Crystal record: ScSbSTe2 (Imm2)

This crystal was modelled from BiSbSTe2 (Imm2; itself made from Sb2Te3 by substitution) by replacing Bi by Sc.

Method
Structure relaxed by PBEsol in the program VASP. Relaxed separately: the machine-learned potential SevenNet-l3i5 and r2SCAN (VASP).

Computing times, on virtual CPUs of a shared Intel Xeon server
Method | k-points | One run
PBEsol (VASP) | 8×8×8 | 3.3 min on 6 CPUs
OFR2 (VASP) | 8×8×8 | 9.4 min on 4 CPUs
r2SCAN (VASP) | 8×8×8 | 2.9 min on 16 CPUs
SevenNet-l3i5 | n/a | under 1 s on 1 CPU
One run is the wall time to compute the 10-atom cell from scratch, at fixed geometry with those k-points, plus any analysis of its bands, orbitals and charges, which differs between methods.

An atom moved by 2.0 Å as the cell relaxed, so its bonds may not be those that it was built with. The cell's proportions changed by 39% as it relaxed. A machine-learned potential finds that this structure, once disturbed, distorts and gains at least 73 meV per atom. The formation energy's elemental references include the S8 molecule. The density of states is a broadened average over interpolated bands, and can be 20% or more from the value at the Fermi level itself.

Structure
{"space_group": "Imm2 (No. 44)", "abc_angstrom": [3.857, 5.307, 27.822], "angles": [90, 90, 90], "sites": [["S", "2a", 0, 0, 0.2552], ["S", "2a", 0, 0, 0.6889], ["Sb", "2b", 0.5, 0, 0.4645], ["Sb", "2b", 0, 0.5, 0.2865], ["Te", "2a", 0, 0, 0.8607], ["Te", "2a", 0, 0, 0.1144], ["Te", "2a", 0, 0, 0.5462], ["Te", "2b", 0, 0.5, 0.4574], ["Sc", "2b", 0, 0.5, 0.1308], ["Sc", "2b", 0.5, 0, 0.1955]]}

Stability
At 0 K, SevenNet-l3i5 finds it unstable, with imaginary vibration at the zone centre (down to 122i cm⁻¹).

Properties
Method | Formation energy (eV/atom) | Volume per atom (Å³) | Density of states at E_F (states/eV per atom)
PBEsol | −0.653 | 28.47 | 0.47
SevenNet-l3i5 | −0.690 | 31.09 | n/a
r2SCAN | −0.749 | 30.90 | 0.37

It has no band gap in PBEsol, and the states at the Fermi level are mainly Te p, Sc d and Sb p.